Relaxed structures: Ga2Se2Te

In Ga2Se2Te, one Ga atom in 12 was replaced by Pd, Ag or In. All runs used one cell of 30 atoms, in which the atoms and the lattice relaxed.

Pd substituting for Ga in Ga2Se2Te (I41md), 1 in 12, spin-polarized, relaxed in r2SCAN:
30
Lattice="7.2912 0 0 0 -7.3091 0.0512 3.6456 3.7673 -16.2176" pbc="T T T"
Te 7.291 -0.007 -15.1
Se 3.646 1.791 -13.834
Se 3.646 -1.897 -13.711
Ga 5.26 -0.061 -13.512
Ga 9.322 -0.061 -13.512
Te 7.291 -3.614 -12.362
Se 5.472 0.041 -11.087
Se 9.11 0.041 -11.087
Ga 7.291 -1.597 -10.772
Ga 7.291 1.685 -10.819
Te 3.646 -3.607 -9.656
Se 7.291 -1.779 -8.353
Se 7.291 1.889 -8.398
Ga 5.649 -3.6 -8.057
Ga 8.933 -3.6 -8.057
Te 3.646 0.061 -6.952
Se 1.826 -3.586 -5.636
Se 5.465 -3.586 -5.636
Ga 3.646 -5.226 -5.322
Ga 3.646 -1.94 -5.348
Te 7.291 0.109 -4.289
Se 3.646 -5.407 -2.903
Se 3.646 -1.736 -2.928
Ga 1.985 0.09 -2.659
Ga 5.306 0.09 -2.659
Te 7.291 -3.557 -1.794
Se 1.743 -7.22 -0.202
Se 5.548 -7.22 -0.202
Pd 7.291 -5.449 -0.023
Ga 7.291 -1.673 -0.024

Pd substituting for Ga in Ga2Se2Te (I41md), 1 in 12, spin-polarized, relaxed in PBEsol:
30
Lattice="7.1868 0 0 0 -7.235 0.0525 3.5934 3.7337 -15.9883" pbc="T T T"
Te 7.187 -0.072 -14.963
Se 3.593 1.791 -13.618
Se 3.593 -1.924 -13.494
Ga 5.183 -0.08 -13.34
Ga 9.19 -0.08 -13.34
Te 7.187 -3.559 -12.235
Se 5.362 0.054 -10.916
Se 9.012 0.054 -10.916
Ga 7.187 1.684 -10.673
Ga 7.187 -1.566 -10.619
Te 3.593 -3.55 -9.572
Se 7.187 1.851 -8.252
Se 7.187 -1.716 -8.203
Ga 5.565 -3.55 -7.939
Ga 8.809 -3.55 -7.939
Te 3.593 0.073 -6.882
Se 1.764 -3.537 -5.518
Se 5.422 -3.537 -5.518
Ga 3.593 -1.907 -5.257
Ga 3.593 -5.159 -5.232
Te 7.187 0.121 -4.292
Se 3.593 -5.311 -2.815
Se 3.593 -1.739 -2.839
Ga 1.946 0.101 -2.62
Ga 5.241 0.101 -2.62
Te 7.187 -3.573 -1.812
Se 1.721 -7.14 -0.167
Se 5.466 -7.14 -0.167
Pd 7.187 -5.393 -0.027
Ga 7.187 -1.696 -0.036

Pd substituting for Ga in Ga2Se2Te (I41md), 1 in 12, spin-polarized, relaxed in HSE06:
30
Lattice="7.2994 0 0 0 -7.5137 -0.0027 3.6497 3.7533 -16.1904" pbc="T T T"
Ga 3.65 2.102 -16.078
Te 7.299 0.114 -15.101
Se 3.65 -1.732 -13.973
Se 3.65 1.902 -13.678
Ga 5.275 0.033 -13.52
Ga 9.323 0.033 -13.52
Te 7.299 -3.806 -12.331
Se 5.501 -0.048 -11.093
Se 9.098 -0.048 -11.093
Ga 7.299 -1.729 -10.8
Ga 7.299 1.634 -10.786
Te 3.65 -3.796 -9.683
Se 7.299 -1.963 -8.375
Se 7.299 1.886 -8.365
Ga 5.659 -3.794 -8.092
Ga 8.94 -3.794 -8.092
Te 3.65 -0.044 -6.899
Se 1.851 -3.796 -5.665
Se 5.448 -3.796 -5.665
Ga 3.65 -5.481 -5.369
Ga 3.65 -2.114 -5.357
Te 7.299 -0.014 -4.297
Se 3.65 -5.734 -2.955
Se 3.65 -1.877 -2.927
Ga 1.99 -0.043 -2.675
Ga 5.309 -0.043 -2.675
Te 7.299 -3.539 -1.582
Pd 7.299 -5.737 -0.371
Se 1.715 0.046 -0.258
Se 5.584 0.046 -0.258

Ag substituting for Ga in Ga2Se2Te (I41md), 1 in 12, spin-polarized, relaxed in r2SCAN:
30
Lattice="7.2901 0 0 0 -7.3575 -0.0444 3.645 3.5811 -16.3621" pbc="T T T"
Te 7.29 -0.24 -15.194
Se 3.645 1.681 -13.994
Se 3.645 -1.977 -13.819
Ga 5.245 -0.181 -13.615
Ga 9.335 -0.181 -13.615
Te 7.29 -3.664 -12.501
Se 5.478 0.001 -11.194
Se 9.102 0.001 -11.194
Ga 7.29 -1.648 -10.894
Ga 7.29 1.643 -10.905
Te 3.645 -3.69 -9.811
Se 7.29 -1.886 -8.479
Se 7.29 1.824 -8.477
Ga 5.65 -3.715 -8.213
Ga 8.93 -3.715 -8.213
Te 3.645 -0.032 -7.053
Se 1.83 -3.726 -5.792
Se 5.46 -3.726 -5.792
Ga 3.645 -5.381 -5.495
Ga 3.645 -2.07 -5.49
Te 7.29 0.002 -4.314
Se 3.645 -5.589 -3.078
Se 3.645 -1.889 -3.079
Ga 2.002 -0.06 -2.696
Ga 5.288 -0.06 -2.696
Te 7.29 -3.524 -1.81
Se 1.867 -0.076 -0.31
Se 5.423 -0.076 -0.31
Ag 7.29 -5.533 -0.102
Ga 7.29 -1.632 -0.039

Ag substituting for Ga in Ga2Se2Te (I41md), 1 in 12, spin-polarized, relaxed in PBEsol:
30
Lattice="7.1839 0 0 0 -7.2454 -0.0293 3.592 3.5589 -16.1381" pbc="T T T"
Te 7.184 -0.275 -15.058
Se 3.592 1.689 -13.796
Se 3.592 -2.003 -13.609
Ga 5.172 -0.183 -13.449
Ga 9.196 -0.183 -13.449
Te 7.184 -3.568 -12.383
Se 5.361 0.03 -11.029
Se 9.007 0.03 -11.029
Ga 7.184 1.656 -10.77
Ga 7.184 -1.595 -10.734
Te 3.592 -3.595 -9.72
Se 7.184 -1.794 -8.322
Se 7.184 1.783 -8.346
Ga 5.561 -3.633 -8.085
Ga 8.807 -3.633 -8.085
Te 3.592 -0.028 -6.994
Se 1.766 -3.656 -5.666
Se 5.418 -3.656 -5.666
Ga 3.592 -5.293 -5.395
Ga 3.592 -2.019 -5.378
Te 7.184 -0.001 -4.288
Se 3.592 -5.446 -2.984
Se 3.592 -1.88 -2.97
Ga 1.967 -0.038 -2.637
Ga 5.216 -0.038 -2.637
Te 7.184 -3.487 -1.866
Se 1.848 -0.035 -0.253
Se 5.336 -0.035 -0.253
Ag 7.184 -5.403 -0.076
Ga 7.184 -1.654 -0.068

In substituting for Ga in Ga2Se2Te (I41md), 1 in 12, relaxed in r2SCAN:
30
Lattice="7.3562 0 0 0 -7.4057 -0.0478 3.6781 3.5964 -16.3119" pbc="T T T"
Te 7.356 -0.123 -15.138
Se 3.678 1.716 -13.954
Se 3.678 -1.916 -13.771
Ga 5.327 -0.086 -13.557
Ga 9.385 -0.086 -13.557
Te 7.356 -3.706 -12.459
Se 5.541 -0.012 -11.145
Se 9.171 -0.012 -11.145
Ga 7.356 -1.679 -10.865
Ga 7.356 1.649 -10.857
Te 3.678 -3.731 -9.776
Se 7.356 -1.919 -8.454
Se 7.356 1.842 -8.438
Ga 5.702 -3.744 -8.19
Ga 9.01 -3.744 -8.19
Te 3.678 -0.041 -7.037
Se 1.864 -3.757 -5.775
Se 5.492 -3.757 -5.775
Ga 3.678 -5.423 -5.492
Ga 3.678 -2.092 -5.482
Te 7.356 -0.036 -4.31
Se 3.678 -5.655 -3.077
Se 3.678 -1.902 -3.068
Ga 2.035 -0.082 -2.739
Ga 5.321 -0.082 -2.739
Te 7.356 -3.583 -1.786
Se 1.882 -0.117 -0.322
Se 5.475 -0.117 -0.322
In 7.356 -5.676 -0.063
Ga 7.356 -1.681 -0.069

In substituting for Ga in Ga2Se2Te (I41md), 1 in 12, relaxed in PBEsol:
30
Lattice="7.2815 0 0 0 -7.3197 -0.0532 3.6408 3.5414 -16.1159" pbc="T T T"
Te 7.282 -0.142 -14.998
Se 3.641 1.709 -13.77
Se 3.641 -1.942 -13.592
Ga 5.274 -0.103 -13.397
Ga 9.289 -0.103 -13.397
Te 7.282 -3.651 -12.36
Se 5.456 -0.01 -10.988
Se 9.108 -0.01 -10.988
Ga 7.282 -1.658 -10.734
Ga 7.282 1.637 -10.735
Te 3.641 -3.687 -9.708
Se 7.282 -1.87 -8.326
Se 7.282 1.787 -8.317
Ga 5.641 -3.705 -8.098
Ga 8.922 -3.705 -8.098
Te 3.641 -0.055 -6.999
Se 1.817 -3.726 -5.684
Se 5.465 -3.726 -5.684
Ga 3.641 -5.376 -5.436
Ga 3.641 -2.078 -5.414
Te 7.282 -0.07 -4.298
Se 3.641 -5.57 -3.025
Se 3.641 -1.922 -3.001
Ga 2.014 -0.092 -2.704
Ga 5.268 -0.092 -2.704
Te 7.282 -3.526 -1.83
Se 1.891 -0.108 -0.289
Se 5.391 -0.108 -0.289
In 7.282 -5.593 -0.079
Ga 7.282 -1.659 -0.076

In substituting for Ga in Ga2Se2Te (I41md), 1 in 12, relaxed in HSE06:
30
Lattice="7.3711 0 0 0 -7.4228 -0.0526 3.6855 3.5948 -16.4312" pbc="T T T"
Te 7.371 -0.128 -15.231
Se 3.686 1.709 -14.068
Se 3.686 -1.915 -13.89
Ga 5.339 -0.088 -13.658
Ga 9.403 -0.088 -13.658
Te 7.371 -3.713 -12.532
Se 5.56 -0.014 -11.24
Se 9.182 -0.014 -11.24
Ga 7.371 -1.685 -10.944
Ga 7.371 1.652 -10.936
Te 3.686 -3.743 -9.83
Se 7.371 -1.934 -8.529
Se 7.371 1.851 -8.512
Ga 5.712 -3.756 -8.252
Ga 9.03 -3.756 -8.252
Te 3.686 -0.049 -7.069
Se 1.876 -3.772 -5.831
Se 5.495 -3.772 -5.831
Ga 3.686 -5.444 -5.537
Ga 3.686 -2.103 -5.52
Te 7.371 -0.05 -4.324
Se 3.686 -5.684 -3.118
Se 3.686 -1.907 -3.1
Ga 2.038 -0.09 -2.76
Ga 5.333 -0.09 -2.76
Te 7.371 -3.597 -1.771
Se 1.877 -0.116 -0.338
Se 5.494 -0.116 -0.338
In 7.371 -5.695 -0.062
Ga 7.371 -1.687 -0.069
